Crystal record: CaLaIrCo (Amm2)

This crystal was modelled from CaLaIrNi (Amm2) by replacing Ni by Co.

How was it computed?
PBEsol: plane-wave DFT (VASP), gave the structure
LDA+SOC: plane-wave DFT (VASP), at the PBEsol geometry
PET-OMat-S: machine-learned potential, relaxed for itself
r2SCAN: meta-GGA DFT (GPAW), at the PBEsol geometry

Computing times, on virtual CPUs of a shared Intel Xeon server
Method | k-points | One run
PBEsol (VASP) | 9×10×10 | not given
LDA+SOC (VASP) | 9×10×10 | not given
r2SCAN (GPAW) | 9×10×10 | 18 min on 8 CPUs
HSE12s (VASP) | 5×6×6 | not given
PET-OMat-S | n/a | under 1 s on 1 CPU
PBEsol+DMFT (w2dynamics) | 8×8×8 | not given
One run is the wall time to compute the 4-atom cell from scratch, at fixed geometry with those k-points, plus any analysis of its bands, orbitals and charges, which differs between methods. DMFT's k-points and times are for primitive cells, which can have fewer atoms, and one run covers its bands and all the iterations of its loop.

The Fermi velocity is from interpolated bands, which at times puts it 10 to 20% too low. The density of states is a broadened average over interpolated bands, and can be 20% or more from the value at the Fermi level itself. Bulk CaLaIrCo was computed with parallel spins. At its relaxed geometry under PBEsol, the lower of two antiparallel starts ends within 15 meV per magnetic atom, so the true order is left open.

Where are the atoms?
The crystal is orthorhombic (Amm2). Its primitive cell in POSCAR format:
CaLaIrCo
1.0
4.2141 0 0
0 2.1464 5.0586
0 -2.1464 5.0586
Ca Co La Ir
1 1 1 1
Direct
0 0.0042 0.0042
0.5 0.4019 0.4019
0.5 0.7142 0.7142
0 0.3088 0.3088

What does the calculation predict?
Property | Method and value
Formation energy (eV/atom) | PBEsol gives −0.227, PET-OMat-S gives −0.284
Spin moment per atom (μB) | PBEsol gives 0.16, LDA+SOC gives 0.12, r2SCAN gives 0.27
Volume per atom (Å³) | PBEsol gives 22.88, PET-OMat-S gives 24.06
Bulk modulus (GPa) | PET-OMat-S gives 54
Density of states at E_F (states/eV per atom) | PBEsol gives 0.76, LDA+SOC gives 0.85, r2SCAN gives 0.64
Mean Fermi velocity (10⁵ m/s) | PBEsol gives 2.4, r2SCAN gives 2.6

It has no band gap in PBEsol. The hybrid HSE12s in the program VASP disagrees on the spin moment per atom, giving 0.45 μB. Dynamical mean-field theory (PBEsol+DMFT in w2dynamics; U = 7.3 eV and J = 0.88 eV on Co d; no 4f states) describes the paramagnet at 600 K. Such results depend on U and J. The paramagnet is a Fermi liquid. It has a mass enhancement of 1.6 and no large unscreened d moment.

What is known of its stability?
At 0 K, PET-OMat-S finds no imaginary vibration in a supercell of 64 atoms.